Computed properties of BaCaSbH (P63mc)

This crystal was derived from BaCaPH (P63mc) by replacing P by Sb.

Structure relaxed by r2SCAN in the program VASP. Also run on that structure: G0W0@HSE06 (VASP). Relaxed separately: PBEsol (VASP).

Computing times, on virtual CPUs of a shared Intel Xeon server
Method | k-points | One run
r2SCAN (VASP) | 6×6×3 | not given
r2SCAN (GPAW) | 6×6×3 | 11 min on 4 CPUs
PBEsol (VASP) | 6×6×3 | not given
HLE17 (VASP) | 6×6×3 | not given
LAK (VASP) | 6×6×3 | not given
DD-RSH-CAM (VASP) | 4×4×2 | not given
HSE06 (VASP) | 4×4×2 | not given
G0W0@HSE06 (VASP) | 4×4×2 | not given
evGW0@PBEsol (VASP) | 4×4×2 | not given
One run is the wall time to compute the 8-atom cell from scratch, at fixed geometry with those k-points, plus any analysis of its bands, orbitals and charges, which differs between methods. One run of DD-RSH-CAM (VASP) leaves out the run for its permittivity. Semilocal runs correct the energies, forces and stresses of HSE06 (VASP) for a coarse k-mesh, and a single run's time leaves them out.

The G0W0@HSE06 gap is rough, as its basis and k-mesh aren't fully converged. Spin-orbit coupling is left out of the properties listed below, though the crystal holds Sb.

The crystal is hexagonal (P63mc). Its primitive cell in fractional coordinates:
a, b, c = 5.107, 5.107, 11.661 Å; α, β, γ = 90°, 90°, 120°
H 0 0 0.4463
H 0 0 0.9463
Sb 0.3333 0.6667 0.6816
Sb 0.6667 0.3333 0.1816
Ca 0 0 0.2537
Ca 0 0 0.7537
Ba 0.3333 0.6667 0.0012
Ba 0.6667 0.3333 0.5012

Ba has 3 H at 3.02 Å; Ca has 1 H at 2.25 and 3 Sb at 3.07 Å.

At 0 K, PBEsol finds no imaginary vibration at the zone centre.

Band gap (eV): r2SCAN gives 1.90, G0W0@HSE06 gives 2.78, PBEsol gives 1.54
Formation energy (eV/atom): r2SCAN gives −0.990, PBEsol gives −0.814
Volume per atom (Å³): r2SCAN gives 32.92, PBEsol gives 31.32
Bulk modulus (GPa): r2SCAN gives 28, PBEsol gives 28
Harmonic-mean electron mass (m_e): r2SCAN gives 1.004, PBEsol gives 1.233
Harmonic-mean hole mass (m_e): PBEsol gives 1.34

In r2SCAN the gap is direct; the valence edge is mainly Sb p. The self-consistent evGW0@PBEsol in the program VASP gives a band gap of 2.62 eV.